Relaxed structures: BiSbSe3

One point defect at a time was put into a sheet of BiSbSe3: Se vacancy (next to 2 Bi and 1 Sb); Bi vacancy. The perfect cell has 20 atoms. Its lattice was held, and the atoms relaxed.

A neutral Se vacancy (next to 2 Bi and 1 Sb) in a sheet of BiSbSe3, 20-atom cell, relaxed in PBE (VASP):
19
Lattice="4.1203 7.1815 0 -8.2405 0 0 0 0 19.9548" pbc="T T F"
Se -5.15 3.08 6.512
Se -1.03 3.085 6.538
Se -3.108 6.497 6.504
Se 1.048 6.497 6.504
Sb -3.106 4.227 7.991
Sb 1.045 4.227 7.991
Bi -5.15 0.592 8.132
Bi -1.03 0.565 8.106
Se -1.03 5.399 9.94
Se -7.183 1.795 9.987
Se -3.118 1.795 9.987
Se 3.09 5.41 10.06
Bi -3.008 6.651 11.808
Bi 0.948 6.651 11.808
Sb -5.15 2.818 11.919
Sb -1.03 2.973 12.043
Se -1.03 0.666 13.436
Se -3.116 4.099 13.406
Se 1.055 4.099 13.406

A neutral Bi vacancy in a sheet of BiSbSe3, 20-atom cell, spin-polarized, relaxed in PBE (VASP):
19
Lattice="4.1203 7.1815 0 -8.2405 0 0 0 0 19.9548" pbc="T T F"
Se -3.09 6.401 6.531
Se 1.03 6.407 6.517
Se -5.091 3.139 6.562
Se -1.09 3.139 6.562
Bi -5.142 0.573 8.087
Bi -1.038 0.573 8.087
Sb 1.03 4.201 8.079
Sb -3.09 4.208 8.19
Se -3.09 1.979 9.814
Se -5.047 5.339 9.787
Se -1.133 5.339 9.787
Se -7.21 1.762 10.001
Bi -3.09 6.709 11.986
Sb -5.232 2.954 12.088
Sb -0.948 2.954 12.088
Se -5.05 0.67 13.313
Se -1.13 0.67 13.313
Se -3.09 4.082 13.475
Se 1.03 4.11 13.458
